Trigonal NiZnNBr from first principles

NiZnNBr was built from MgZnNI (R3m; itself made from MgSe by substitution) by replacing I by Br, then replacing Mg by Ni.

We optimised the atoms and lattice with plane-wave PBE+D3(BJ) in VASP, keeping the symmetry. We then ran r2SCAN (VASP) on the result.

Computing times, on virtual CPUs of a shared server
Method | k-points | One run
PBE+D3(BJ) (VASP) | 12×12×12 | 3.3 min on 1 CPU
r2SCAN (VASP) | 12×12×12 | 6.3 min on 4 CPUs
One run is the wall time to compute the 4-atom cell from scratch, at fixed geometry with those k-points, plus any analysis of its bands, orbitals and charges, which differs between methods.

A machine-learned potential finds that this structure, once disturbed, distorts and gains at least 90 meV per atom. The density of states is a broadened average over interpolated bands, and can be 20% or more from the value at the Fermi level itself. The formation energy's elemental references include the Br2 molecule. The Fermi velocity is from interpolated bands, which at times puts it 10 to 20% too low. Bulk NiZnNBr was computed with parallel spins. At its relaxed geometry under PBE+D3(BJ), the lower of two antiparallel starts ends about 25 meV per magnetic atom lower, so the moment, gap and stability given are not the ground state's.

Trigonal, R3m (No. 160, hexagonal axes), with a = 3.296 Å, c = 17.601 Å
N 3a (0, 0, 0.2518)
Ni 3a (0, 0, 0.5241)
Zn 3a (0, 0, 0.9654)
Br 3a (0, 0, 0.7587)

Property | Method and value
Band gap (eV) | PBE+D3(BJ) gives 0.00, r2SCAN gives 0.36
Formation energy (eV/atom) | PBE+D3(BJ) gives 0.156
Spin moment per atom (μB) | PBE+D3(BJ) gives 0.46, r2SCAN gives 0.50
Volume per atom (Å³) | PBE+D3(BJ) gives 13.80
Density of states at E_F (states/eV per atom) | PBE+D3(BJ) gives 0.30
Mean Fermi velocity (10⁵ m/s) | PBE+D3(BJ) gives 2.4

It has no band gap in PBE+D3(BJ), and the states at the Fermi level are mainly Ni d.

In PBE+D3(BJ) it is unstable against its elements.